Relaxed structures: CdCN2

In CdCN2, a fraction x of the Cd atoms was replaced by Ca. Every composition used one cell of 12 atoms with 3 of these sites, and the atoms and the lattice relaxed.

CdCN2 (started in R-3m), relaxed in AM05 (SIESTA):
{"group": "C2/m", "cell": {"a": 6.16, "b": 3.558, "c": 5.277, "beta": 112.91}, "sites": [["C", "2d", 0, 0.5, 0.5], ["Cd", "2a", 0, 0, 0], ["N", "4i", 0.0863, 0.5, 0.7591]]}

CaCd2C3N6 (C2/m), relaxed in r2SCAN (VASP):
{"group": "C2/m", "cell": {"a": 6.218, "b": 10.757, "c": 5.326, "beta": 112.89}, "sites": [["C", "2d", 0, 0.5, 0.5], ["C", "4h", 0, 0.1721, 0.5], ["Ca", "2a", 0, 0, 0], ["Cd", "4g", 0, 0.3338, 0], ["N", "4i", 0.0774, 0.5, 0.7505], ["N", "8j", 0.087, 0.1709, 0.7506]]}

CaCd2C3N6 (C2/m), relaxed in LDA (GPAW):
{"group": "C2/m", "cell": {"a": 6.047, "b": 10.462, "c": 5.262, "beta": 112.47}, "sites": [["C", "2d", 0, 0.5, 0.5], ["C", "4h", 0, 0.1727, 0.5], ["Ca", "2a", 0, 0, 0], ["Cd", "4g", 0, 0.3339, 0], ["N", "4i", 0.076, 0.5, 0.752], ["N", "8j", 0.0889, 0.1717, 0.7522]]}

CaCd2C3N6 (C2/m), relaxed in AM05 (SIESTA):
{"group": "C2/m", "cell": {"a": 6.222, "b": 10.764, "c": 5.322, "beta": 112.92}, "sites": [["C", "2d", 0, 0.5, 0.5], ["C", "4h", 0, 0.1723, 0.5], ["Ca", "2a", 0, 0, 0], ["Cd", "4g", 0, 0.3338, 0], ["N", "4i", 0.0787, 0.5, 0.7565], ["N", "8j", 0.0896, 0.1711, 0.7567]]}

Ca2CdC3N6 (C2/m), relaxed in r2SCAN (VASP):
{"group": "C2/m", "cell": {"a": 6.299, "b": 10.889, "c": 5.358, "beta": 112.98}, "sites": [["C", "2c", 0, 0, 0.5], ["C", "4h", 0, 0.3383, 0.5], ["Ca", "4g", 0, 0.167, 0], ["Cd", "2b", 0, 0.5, 0], ["N", "4i", 0.0889, 0, 0.7492], ["N", "8j", 0.0812, 0.3369, 0.7492]]}

Ca2CdC3N6 (C2/m), relaxed in AM05 (SIESTA):
{"group": "C2/m", "cell": {"a": 6.309, "b": 10.904, "c": 5.347, "beta": 113.01}, "sites": [["C", "2c", 0, 0, 0.5], ["C", "4h", 0, 0.3383, 0.5], ["Ca", "4g", 0, 0.167, 0], ["Cd", "2b", 0, 0.5, 0], ["N", "4i", 0.0919, 0, 0.7555], ["N", "8j", 0.0834, 0.3369, 0.7555]]}

CaCN2 (R-3m), relaxed in AM05 (SIESTA):
{"group": "R-3m", "cell": {"a": 3.699, "c": 14.76}, "sites": [["C", "3b", 0, 0, 0.5], ["Ca", "3a", 0, 0, 0], ["N", "6c", 0, 0, 0.4148]]}
